Computed properties of Sr3Ca3Ag4Zn2 (C2/m)

Sr3Ca3Ag4Zn2 was modelled from Ca3Ag2Zn (Cmmm) by replacing 50% of the Ca by Sr in an ordered pattern.

How was it computed?
r2SCAN: meta-GGA DFT, gave the structure
HSE06: hybrid DFT, relaxed for itself
PBEsol: plane-wave DFT, relaxed for itself

Computing times, on virtual CPUs of a shared AMD EPYC server
Method | k-points | One run
r2SCAN | 5×5×4 | 2.2 min on 1 CPU
PBEsol | 5×5×4 | 97 s on 1 CPU
r2SCAN+D3(BJ) | 5×5×4 | 71 s on 1 CPU
HSE12 | 5×5×4 | 1.7 min on 8 CPUs
HSE06 | 5×5×4 | 93 s on 8 CPUs
One run is the wall time to compute the 12-atom cell from scratch, at fixed geometry with those k-points, plus any analysis of its bands, orbitals and charges, which differs between methods.

HSE06 tends to make a metal's bands too wide and its moments too large, so a GGA is often nearer to measurement. The density of states is a broadened average over interpolated bands, and can be 20% or more from the value at the Fermi level itself.

Where are the atoms?
The crystal is monoclinic, C2/m (No. 12), with a = 10.673 Å, b = 7.567 Å, c = 8.523 Å, β = 108.7°. Its sites are Sr 2a (0, 0, 0), 4i (0.3329, 0, 0.332); Ca 2b (0, 1/2, 0), 4i (0.1673, 0, 0.670); Zn 4e (1/4, 1/4, 0); Ag 8j (0.0830, 0.250, 0.332).

What does the calculation predict?
Property | Method and value
Formation energy (eV/atom) | r2SCAN gives −0.210, HSE06 gives −0.188, PBEsol gives −0.205
Volume per atom (Å³) | r2SCAN gives 27.17, HSE06 gives 28.51, PBEsol gives 26.09
Bulk modulus (GPa) | PBEsol gives 35
Density of states within 0.4 eV of E_F (states/eV per atom) | r2SCAN gives 0.70, HSE06 gives 0.66, PBEsol gives 0.72
Shear modulus (GPa) | PBEsol gives 16
Debye temperature from elasticity (K) | PBEsol gives 203

It has no band gap in r2SCAN. It has none in HSE12 or HSE06 either.

What is known of its stability?
At 0 K, r2SCAN finds no imaginary vibration at the zone centre. Its r2SCAN energy of mixing from Ca3Ag2Zn and Sr3Ag2Zn in the Cmmm structure is +18 meV/atom.